Relaxed structures: Co2WSi3

In Co2WSi3, one W atom in 4 was replaced by Nb or Mo. All runs used one cell of 24 atoms, in which the atoms and the lattice relaxed.

Co2WSi3 (P-4m2), relaxed in PBEsol (GPAW):
{"group": "P-4m2", "cell": {"a": 3.846, "c": 5.43}, "sites": [["Co", "2g", 0, 0.5, 0.2477], ["Si", "1a", 0, 0, 0], ["Si", "1c", 0.5, 0.5, 0.5], ["Si", "1d", 0, 0, 0.5], ["W", "1b", 0.5, 0.5, 0]]}

Co2WSi3 (P-4m2), relaxed in vdW-DF3-opt1 (Quantum ESPRESSO):
{"group": "P-4m2", "cell": {"a": 3.851, "c": 5.437}, "sites": [["Co", "2g", 0, 0.5, 0.2478], ["Si", "1a", 0, 0, 0], ["Si", "1c", 0.5, 0.5, 0.5], ["Si", "1d", 0, 0, 0.5], ["W", "1b", 0.5, 0.5, 0]]}

Co2WSi3 (P-4m2), relaxed in sX-LDA (VASP):
{"group": "P-4m2", "cell": {"a": 3.781, "c": 5.352}, "sites": [["Co", "2g", 0, 0.5, 0.2509], ["Si", "1a", 0, 0, 0], ["Si", "1c", 0.5, 0.5, 0.5], ["Si", "1d", 0, 0, 0.5], ["W", "1b", 0.5, 0.5, 0]]}

Nb substituting for W in Co2WSi3 (P-4m2), 1 in 4, relaxed in r2SCAN (VASP):
{"group": "I-4m2", "cell": {"a": 7.686, "c": 10.964}, "sites": [["Co", "8i", 0, 0.2499, 0.124], ["Co", "8i", 0, 0.2528, 0.6258], ["Nb", "2b", 0, 0, 0.5], ["Si", "2c", 0, 0.5, 0.25], ["Si", "2d", 0, 0.5, 0.75], ["Si", "4e", 0, 0, 0.2487], ["Si", "8g", 0.2489, 0.2489, 0], ["Si", "8h", 0.2496, 0.2504, 0.75], ["W", "2a", 0, 0, 0], ["W", "4f", 0, 0.5, 0.5001]]}

Nb substituting for W in Co2WSi3 (P-4m2), 1 in 4, relaxed in PBEsol (GPAW):
{"group": "I-4m2", "cell": {"a": 7.684, "c": 10.954}, "sites": [["Co", "8i", 0, 0.25, 0.1238], ["Co", "8i", 0, 0.2526, 0.6256], ["Nb", "2b", 0, 0, 0.5], ["Si", "2c", 0, 0.5, 0.25], ["Si", "2d", 0, 0.5, 0.75], ["Si", "4e", 0, 0, 0.2488], ["Si", "8g", 0.2492, 0.2492, 0], ["Si", "8h", 0.2497, 0.2503, 0.75], ["W", "2a", 0, 0, 0], ["W", "4f", 0, 0.5, 0]]}

Nb substituting for W in Co2WSi3 (P-4m2), 1 in 4, relaxed in vdW-DF3-opt1 (Quantum ESPRESSO):
{"group": "I-4m2", "cell": {"a": 7.695, "c": 10.969}, "sites": [["Co", "8i", 0, 0.25, 0.1239], ["Co", "8i", 0, 0.2527, 0.6257], ["Nb", "2b", 0, 0, 0.5], ["Si", "2c", 0, 0.5, 0.25], ["Si", "2d", 0, 0.5, 0.75], ["Si", "4e", 0, 0, 0.2488], ["Si", "8g", 0.2491, 0.2491, 0], ["Si", "8h", 0.2497, 0.2503, 0.75], ["W", "2a", 0, 0, 0], ["W", "4f", 0, 0.5, 0.5]]}

Nb substituting for W in Co2WSi3 (P-4m2), 1 in 4, relaxed in HSE06 (VASP):
{"group": "I-4m2", "cell": {"a": 7.654, "c": 10.897}, "sites": [["Co", "8i", 0, 0.2499, 0.1238], ["Co", "8i", 0, 0.2527, 0.6254], ["Nb", "2b", 0, 0, 0.5], ["Si", "2c", 0, 0.5, 0.25], ["Si", "2d", 0, 0.5, 0.75], ["Si", "4e", 0, 0, 0.2486], ["Si", "8g", 0.2489, 0.2489, 0], ["Si", "8h", 0.2496, 0.2504, 0.75], ["W", "2a", 0, 0, 0], ["W", "4f", 0, 0.5, 0.5001]]}

Mo substituting for W in Co2WSi3 (P-4m2), 1 in 4, relaxed in r2SCAN (VASP):
{"group": "I-4m2", "cell": {"a": 7.687, "c": 10.87}, "sites": [["Co", "8i", 0, 0.2499, 0.1239], ["Co", "8i", 0, 0.25, 0.6241], ["Mo", "2a", 0, 0, 0], ["Si", "2c", 0, 0.5, 0.25], ["Si", "2d", 0, 0.5, 0.75], ["Si", "4e", 0, 0, 0.2503], ["Si", "8g", 0.2498, 0.2498, 0.5], ["Si", "8h", 0.25, 0.25, 0.75], ["W", "2b", 0, 0, 0.5], ["W", "4f", 0, 0.5, 0.5001]]}

Mo substituting for W in Co2WSi3 (P-4m2), 1 in 4, relaxed in PBEsol (GPAW):
{"group": "I-4m2", "cell": {"a": 7.685, "c": 10.863}, "sites": [["Co", "8i", 0, 0.2499, 0.1237], ["Co", "8i", 0, 0.25, 0.624], ["Mo", "2a", 0, 0, 0], ["Si", "2c", 0, 0.5, 0.25], ["Si", "2d", 0, 0.5, 0.75], ["Si", "4e", 0, 0, 0.2501], ["Si", "8g", 0.25, 0.25, 0.5], ["Si", "8h", 0.25, 0.25, 0.25], ["W", "2b", 0, 0, 0.5], ["W", "4f", 0, 0.5, 0.5001]]}

Mo substituting for W in Co2WSi3 (P-4m2), 1 in 4, relaxed in vdW-DF3-opt1 (Quantum ESPRESSO):
{"group": "I-4m2", "cell": {"a": 7.695, "c": 10.879}, "sites": [["Co", "8i", 0, 0.2499, 0.1238], ["Co", "8i", 0, 0.25, 0.624], ["Mo", "2a", 0, 0, 0], ["Si", "2c", 0, 0.5, 0.25], ["Si", "2d", 0, 0.5, 0.75], ["Si", "4e", 0, 0, 0.2501], ["Si", "8g", 0.25, 0.25, 0], ["Si", "8h", 0.25, 0.25, 0.25], ["W", "2b", 0, 0, 0.5], ["W", "4f", 0, 0.5, 0.5001]]}

Mo substituting for W in Co2WSi3 (P-4m2), 1 in 4, relaxed in HSE06 (VASP):
{"group": "I-4m2", "cell": {"a": 7.657, "c": 10.797}, "sites": [["Co", "8i", 0, 0.2498, 0.1237], ["Co", "8i", 0, 0.25, 0.6239], ["Mo", "2a", 0, 0, 0], ["Si", "2c", 0, 0.5, 0.25], ["Si", "2d", 0, 0.5, 0.75], ["Si", "4e", 0, 0, 0.2502], ["Si", "8g", 0.2499, 0.2499, 0.5], ["Si", "8h", 0.2499, 0.2501, 0.75], ["W", "2b", 0, 0, 0.5], ["W", "4f", 0, 0.5, 0.5001]]}
